Relaxed structures: BePbAs2

A uniaxial stress strained BePbAs2 along [11-20]. Positive strain is tensile. Indices refer to the conventional cell of the ordered crystal (R3m). The atoms and the rest of the lattice relaxed, so that the only stress is the imposed one.

BePbAs2 (R3m), -1.2% uniaxial strain along [11-20], relaxed in PBE (GPAW):
{"group": "Cm", "cell": {"a": 7.053, "b": 4.01, "c": 7.181, "beta": 109.3}, "sites": [["As", "2a", 0.0173, 0, 0.0517], ["As", "2a", 0.4829, 0, 0.4452], ["Be", "2a", 0.3669, 0, 0.1035], ["Pb", "2a", 0.3829, 0.5, 0.6496]]}

BePbAs2 (R3m), -2.4% uniaxial strain along [11-20], relaxed in PBE (GPAW):
{"group": "Cm", "cell": {"a": 7.076, "b": 3.961, "c": 7.205, "beta": 109.47}, "sites": [["As", "2a", 0.0172, 0, 0.0517], ["As", "2a", 0.4842, 0, 0.4446], ["Be", "2a", 0.3656, 0, 0.1036], ["Pb", "2a", 0.383, 0.5, 0.6502]]}

BePbAs2 (R3m), -3.6% uniaxial strain along [11-20], relaxed in PBE (GPAW):
{"group": "Cm", "cell": {"a": 7.101, "b": 3.913, "c": 7.228, "beta": 109.62}, "sites": [["As", "2a", 0.0166, 0, 0.0518], ["As", "2a", 0.4861, 0, 0.4438], ["Be", "2a", 0.3637, 0, 0.1037], ["Pb", "2a", 0.3835, 0.5, 0.6507]]}

BePbAs2 (R3m), -3.6% uniaxial strain along [11-20], other dimensions held, relaxed in PBE (GPAW):
{"group": "Cm", "cell": {"a": 7.03, "b": 3.913, "c": 7.157, "beta": 109.11}, "sites": [["As", "2a", 0.0166, 0, 0.0525], ["As", "2a", 0.486, 0, 0.4432], ["Be", "2a", 0.3637, 0, 0.103], ["Pb", "2a", 0.3837, 0.5, 0.6512]]}
